CsRbMnH6 (F-43m)

CsRbMnH6 was built from CsKMnH6 (F-43m; itself made from CsRbMnF6 by substitution) by replacing K by Rb.

How was it computed?
VASP relaxed the cell in PBEsol, with PBE PAW potentials (H, Mn_pv, Rb_sv, Cs_sv), a 520 eV cutoff, Gaussian smearing of 0.02 eV. That geometry also served for the hybrid HSE06 (Quantum ESPRESSO).

Computing times, on virtual CPUs of a shared server
Method | k-points | One run
PBEsol (VASP) | 5×5×5 | not given
SCAN (GPAW) | 5×5×5 | 2.8 min on 2 CPUs
HSE06 (Quantum ESPRESSO) | 3×3×3 | not given
One run is the wall time to compute the 9-atom cell from scratch, at fixed geometry with those k-points, plus any analysis of its bands, orbitals and charges, which differs between methods.

The HSE06 k-mesh misses a band edge, which was reached by a step of 0.21 eV along the PBEsol bands. The formation energy's elemental references include antiferromagnetic fcc Mn. Bulk CsRbMnH6 was computed with parallel spins. At its relaxed geometry under PBEsol, the lower of two antiparallel starts ends within 15 meV per magnetic atom, so the true order is left open. A review of the runs doubts the band gap from HSE06 (Quantum ESPRESSO), as the step to a band edge, which was taken from another method's bands, may not hold here.

What does the calculation predict?
Band gap (eV): PBEsol gives 2.34, HSE06 gives 4.44
Formation energy (eV/atom): PBEsol gives −0.112
Spin moment per atom (μB): PBEsol gives 0.33, HSE06 gives 0.33
Volume per atom (Å³): PBEsol gives 17.95

In PBEsol the conduction edge is mainly Mn d. Local-orbital PBE in the program SIESTA disagrees on the volume per atom, giving 19.22 Å³.

What is known of its stability?
At 0 K, PBEsol finds no imaginary vibration at the zone centre.

Where are the atoms?
The crystal is cubic (F-43m). Its primitive cell in JSON:
{"lattice_angstrom": [[0.0, 4.3231, 4.3231], [4.3231, 0.0, 4.3231], [4.3231, 4.3231, 0.0]], "species": ["H", "H", "H", "H", "H", "H", "Rb", "Mn", "Cs"], "fractional": [[0.8097, 0.1903, 0.8097], [0.8097, 0.8097, 0.1903], [0.8097, 0.1903, 0.1903], [0.1903, 0.8097, 0.1903], [0.1903, 0.1903, 0.8097], [0.1903, 0.8097, 0.8097], [0.75, 0.75, 0.75], [0.0, 0.0, 0.0], [0.25, 0.25, 0.25]]}